Relaxed structures: InVO4

In InVO4, one In atom in 4 (site 2 of 2) was replaced by Mn, Zr or Ag. All runs used one cell of 24 atoms, in which the atoms and the lattice relaxed.

Mn substituting for In (site 2 of 2) in InVO4 (C2/m), 1 in 4, spin-polarized, relaxed in r2SCAN:
24
Lattice="5.0361 -4.6556 -0.0299 5.0361 4.6556 -0.0299 -1.8134 0 6.8425" pbc="T T T"
In 5.103 -2.94 -0.005
In 5.103 2.94 -0.005
O 6.459 -1.394 0.126
O 6.459 1.394 0.126
O 1.381 0 0.217
V 7.199 0 0.625
O 5.013 -3.272 2.17
O 5.013 3.272 2.17
O 7.41 0 2.291
O 2.816 -1.361 2.633
Mn 1.445 0 2.576
O 2.816 1.361 2.633
V 4.05 -2.3 3.34
V 4.05 2.3 3.34
O 5.178 -1.36 4.09
O 5.178 1.36 4.09
In 6.778 0 4.279
O 0.969 0 4.519
O 3.292 -3.186 4.648
O 3.292 3.186 4.648
V 1.166 0 6.177
O 6.946 0 6.517
O 1.902 -1.418 6.674
O 1.902 1.418 6.674

Mn substituting for In (site 2 of 2) in InVO4 (C2/m), 1 in 4, spin-polarized, relaxed in PBEsol:
24
Lattice="5.0277 -4.6532 -0.0365 5.0277 4.6532 -0.0365 -1.8193 0 6.8333" pbc="T T T"
In 5.1 -2.942 -0.005
In 5.1 2.942 -0.005
O 6.452 -1.393 0.102
O 6.452 1.393 0.102
O 1.384 0 0.218
V 7.191 0 0.608
O 5.005 -3.277 2.168
O 5.005 3.277 2.168
O 7.397 0 2.275
O 2.789 -1.349 2.624
Mn 1.443 0 2.589
O 2.789 1.349 2.624
V 4.03 -2.297 3.322
V 4.03 2.297 3.322
O 5.154 -1.353 4.073
O 5.154 1.353 4.073
In 6.761 0 4.261
O 0.978 0 4.499
O 3.279 -3.181 4.636
O 3.279 3.181 4.636
V 1.16 0 6.166
O 6.933 0 6.494
O 1.893 -1.417 6.672
O 1.893 1.417 6.672

Mn substituting for In (site 2 of 2) in InVO4 (C2/m), 1 in 4, spin-polarized, relaxed in HSE06:
24
Lattice="5.0275 -4.649 -0.0207 5.0275 4.649 -0.0207 -1.7977 0 6.8458" pbc="T T T"
In 5.089 -2.935 0.004
In 5.089 2.935 0.004
O 6.438 -1.381 0.14
O 6.438 1.381 0.14
O 1.374 0 0.21
V 7.176 0 0.633
O 5.013 -3.265 2.189
O 5.013 3.265 2.189
O 7.377 0 2.287
Mn 1.443 0 2.581
O 2.833 -1.357 2.658
O 2.833 1.357 2.658
V 4.054 -2.29 3.353
V 4.054 2.29 3.353
O 5.173 -1.357 4.087
O 5.173 1.357 4.087
In 6.783 0 4.285
O 3.297 -3.175 4.649
O 0.992 0 4.554
O 3.297 3.175 4.649
V 1.181 0 6.192
O 6.938 0 6.531
O 1.913 -1.406 6.687
O 1.913 1.406 6.687

Zr substituting for In (site 2 of 2) in InVO4 (C2/m), 1 in 4, spin-polarized, relaxed in r2SCAN:
24
Lattice="5.157 -4.7192 -0.0239 5.157 4.7192 -0.0239 -1.8481 0 6.828" pbc="T T T"
In 5.141 -2.937 -0.024
In 5.141 2.937 -0.024
O 6.55 -1.405 0.159
O 6.55 1.405 0.159
O 1.401 0 0.288
V 7.331 0 0.607
O 5.105 -3.265 2.098
O 5.105 3.265 2.098
O 7.61 0 2.259
Zr 1.53 0 2.545
O 2.987 -1.395 2.676
O 2.987 1.395 2.676
V 4.24 -2.346 3.398
V 4.24 2.346 3.398
O 5.45 -1.447 4.118
O 5.45 1.447 4.118
In 6.983 0 4.257
O 0.881 0 4.449
O 3.396 -3.249 4.69
O 3.396 3.249 4.69
V 1.107 0 6.155
O 7.084 0 6.526
O 1.887 -1.385 6.609
O 1.887 1.385 6.609

Zr substituting for In (site 2 of 2) in InVO4 (C2/m), 1 in 4, spin-polarized, relaxed in PBEsol:
24
Lattice="5.1457 -4.724 -0.0108 5.1457 4.724 -0.0108 -1.8267 0 6.8299" pbc="T T T"
O 6.531 -1.407 0.17
O 6.531 1.407 0.17
O 1.388 0 0.301
V 7.305 0 0.626
O 5.099 -3.274 2.13
O 5.099 3.274 2.13
O 7.581 0 2.281
Zr 1.533 0 2.553
O 2.998 -1.398 2.689
O 2.998 1.398 2.689
V 4.237 -2.35 3.404
V 4.237 2.35 3.404
O 5.414 -1.427 4.126
O 5.414 1.427 4.126
In 6.976 0 4.284
O 0.948 0 4.451
O 3.416 -3.261 4.687
O 3.416 3.261 4.687
V 1.14 0 6.176
O 7.081 0 6.542
O 1.898 -1.407 6.635
O 1.898 1.407 6.635
In 3.306 -2.95 6.817
In 3.306 2.95 6.817

Ag substituting for In (site 2 of 2) in InVO4 (C2/m), 1 in 4, spin-polarized, relaxed in r2SCAN:
24
Lattice="5.1573 -4.6938 -0.001 5.1573 4.6938 -0.001 -1.8178 0 6.8301" pbc="T T T"
In 5.173 -2.939 0.002
In 5.173 2.939 0.002
O 6.565 -1.4 0.189
O 1.391 0 0.233
O 6.565 1.4 0.189
V 7.335 0 0.659
O 5.053 -3.251 2.131
O 5.053 3.251 2.131
O 7.566 0 2.318
Ag 1.494 0 2.501
O 3.079 -1.424 2.666
O 3.079 1.424 2.666
V 4.243 -2.331 3.421
V 4.243 2.331 3.421
O 5.417 -1.411 4.158
O 5.417 1.411 4.158
In 6.985 0 4.322
O 0.924 0 4.514
O 3.41 -3.237 4.7
O 3.41 3.237 4.7
V 1.184 0 6.171
O 1.954 -1.402 6.641
O 7.115 0 6.572
O 1.954 1.402 6.641

Ag substituting for In (site 2 of 2) in InVO4 (C2/m), 1 in 4, spin-polarized, relaxed in PBEsol:
24
Lattice="5.1562 -4.6952 -0.0021 5.1562 4.6952 -0.0021 -1.8188 0 6.8211" pbc="T T T"
In 5.173 -2.942 0.003
In 5.173 2.942 0.003
O 6.565 -1.4 0.172
O 1.391 0 0.242
O 6.565 1.4 0.172
V 7.334 0 0.647
O 5.051 -3.253 2.132
O 5.051 3.253 2.132
O 7.559 0 2.307
Ag 1.496 0 2.5
O 3.068 -1.423 2.658
O 3.068 1.423 2.658
V 4.238 -2.328 3.41
V 4.238 2.328 3.41
O 5.408 -1.402 4.149
O 5.408 1.402 4.149
In 6.985 0 4.313
O 0.943 0 4.513
O 3.409 -3.238 4.692
O 3.409 3.238 4.692
V 1.184 0 6.171
O 1.954 -1.402 6.649
O 7.117 0 6.56
O 1.954 1.402 6.649

Ag substituting for In (site 2 of 2) in InVO4 (C2/m), 1 in 4, spin-polarized, relaxed in HSE06:
24
Lattice="5.1451 -4.6914 0.005 5.1451 4.6914 0.005 -1.8055 0 6.8179" pbc="T T T"
In 5.162 -2.936 0.005
In 5.162 2.936 0.005
O 6.545 -1.388 0.198
O 1.395 0 0.245
O 6.545 1.388 0.198
V 7.31 0 0.663
O 5.049 -3.25 2.136
O 5.049 3.25 2.136
O 7.531 0 2.31
Ag 1.476 0 2.502
O 3.084 -1.417 2.687
O 3.084 1.417 2.687
V 4.233 -2.323 3.423
V 4.233 2.323 3.423
O 5.399 -1.41 4.143
O 5.399 1.41 4.143
In 6.971 0 4.318
O 0.953 0 4.518
O 3.407 -3.23 4.691
O 3.407 3.23 4.691
V 1.199 0 6.165
O 1.965 -1.387 6.632
O 7.1 0 6.567
O 1.965 1.387 6.632
